V4Pd5 (I4/mmm)

The starting structure is a calculated one from the Alexandria database (agm003292405).

How was it computed?
Structure relaxed by r2SCAN in our DFT code. Also run on that structure: the hybrid HSE06 (our DFT code). Relaxed separately: PBEsol (our DFT code) and the machine-learned potential MACE-MPA-0.

Computing times, on virtual CPUs of a shared AMD EPYC server
Method | k-points | One run
r2SCAN (our DFT code) | 9×9×9 | 72 s on 1 CPU
r2SCAN (VASP) | 9×9×9 | not given
PBEsol (our DFT code) | 9×9×9 | 37 s on 1 CPU
MVS (VASP) | 9×9×9 | not given
r2SCAN+SOC (our DFT code) | 9×9×9 | 97 s on 2 CPUs
HISS (our DFT code) | 9×9×9 | 86 s on 16 CPUs
HSE06 (our DFT code) | 9×9×9 | 47 s on 16 CPUs
MACE-MPA-0 | n/a | under 1 s on 1 CPU
One run is the wall time to compute the 9-atom cell from scratch, at fixed geometry with those k-points, plus any analysis of its bands, orbitals and charges, which differs between methods.

HSE06 tends to make a metal's bands too wide and its moments too large, so a GGA is often nearer to measurement. The density of states is a broadened average over interpolated bands, and can be 20% or more from the value at the Fermi level itself.

Where are the atoms?
The crystal is tetragonal (I4/mmm). Its primitive cell in extended XYZ format, in Å:
9
Lattice="-4.1561 4.1561 1.8336 4.1561 -4.1561 1.8336 4.1561 4.1561 -1.8336" pbc="T T T"
V 2.831 0 0
V 5.482 0 0
V 0 2.831 0
V 0 5.482 0
Pd 0 0 0
Pd 2.76 2.76 0
Pd 1.396 1.396 1.834
Pd 1.396 -1.396 1.834
Pd -1.396 1.396 1.834

What is known of its stability?
At 0 K, PBEsol finds no imaginary vibration at the zone centre.

What does the calculation predict?
Property | r2SCAN | HSE06 | PBEsol | MACE-MPA-0
Formation energy (eV/atom) | −0.186 | n/a | −0.204 | −0.187
Volume per atom (Å³) | 14.08 | n/a | 13.81 | 14.53
Bulk modulus (GPa) | n/a | n/a | 215 | 158
Density of states at E_F (states/eV per atom) | 1.08 | 0.72 | 1.15 | n/a
Shear modulus (GPa) | n/a | n/a | 50 | 60
Debye temperature from elasticity (K) | n/a | n/a | 318 | 346
Highest phonon at Γ (cm⁻¹) | n/a | n/a | 281 | 231

It has no band gap in r2SCAN, and the states at the Fermi level are mainly V d and Pd d. It has none in HISS or HSE06 either.